Tetragonal NbRh3Ge2 from first principles

This crystal was modelled from VRh3Ga2 (P4/mmm) by replacing V by Nb, then replacing Ga by Ge.

How was it computed?
r2SCAN: meta-GGA DFT (our DFT code), gave the structure
HSE06: hybrid DFT (our DFT code), relaxed for itself
PBEsol: plane-wave DFT (our DFT code), relaxed for itself

Computing times, on virtual CPUs of a shared AMD EPYC server
Method | k-points | One run
r2SCAN (our DFT code) | 12×12×4 | 41 s on 1 CPU
PBEsol (our DFT code) | 12×12×4 | 26 s on 1 CPU
LAK (VASP) | 12×12×4 | not given
MS-PBEl (VASP) | 12×12×4 | not given
HSE06 (our DFT code) | 11×11×4 | 33 s on 6 CPUs
RPA@r2SCAN (VASP) | n/a | not given
One run is the wall time to compute the 6-atom cell from scratch, at fixed geometry with those k-points, plus any analysis of its bands, orbitals and charges, which differs between methods. The RPA's time for a cell covers about twenty starts of its program, on the primitive cell and several k-meshes, which count as one run.

HSE06 tends to make a metal's bands too wide and its moments too large, so a GGA is often nearer to measurement. The density of states is a broadened average over interpolated bands, and can be 20% or more from the value at the Fermi level itself.

What does the calculation predict?
Property | Method and value
Formation energy (eV/atom) | r2SCAN gives −0.394, HSE06 gives −0.565, PBEsol gives −0.444
Volume per atom (Å³) | r2SCAN gives 14.51, HSE06 gives 14.33, PBEsol gives 14.31
Bulk modulus (GPa) | HSE06 gives 226, PBEsol gives 221
Density of states at E_F (states/eV per atom) | r2SCAN gives 0.81, HSE06 gives 0.53, PBEsol gives 0.85
Shear modulus (GPa) | PBEsol gives 44
Debye temperature from elasticity (K) | PBEsol gives 285

It has no band gap in r2SCAN, and the states at the Fermi level are mainly Rh d and Nb d. It has none in HSE06 either.

What is known of its stability?
At 0 K, r2SCAN finds no imaginary vibration at the zone centre, though the machine-learned potential SevenNet-0 finds it unstable against strain. The RPA's numerical error is about 5 meV per atom in a crystal with a clear gap and 15 in one without, or at times three times that, so it doesn't resolve smaller differences. In RPA@r2SCAN (VASP), at the r2SCAN geometry, this crystal's formation energy from the elements is −0.397 eV/atom.

Where are the atoms?
data_NbRh3Ge2
_symmetry_space_group_name_H-M 'P4/mmm'
_symmetry_Int_Tables_number 123
_cell_length_a 2.941
_cell_length_b 2.941
_cell_length_c 10.069
_cell_angle_alpha 90
_cell_angle_beta 90
_cell_angle_gamma 90
loop_
_atom_site_label
_atom_site_fract_x
_atom_site_fract_y
_atom_site_fract_z
Nb1 0 0 0
Ge1 0 0 0.3405
Rh1 0.5 0.5 0.5
Rh2 0.5 0.5 0.1971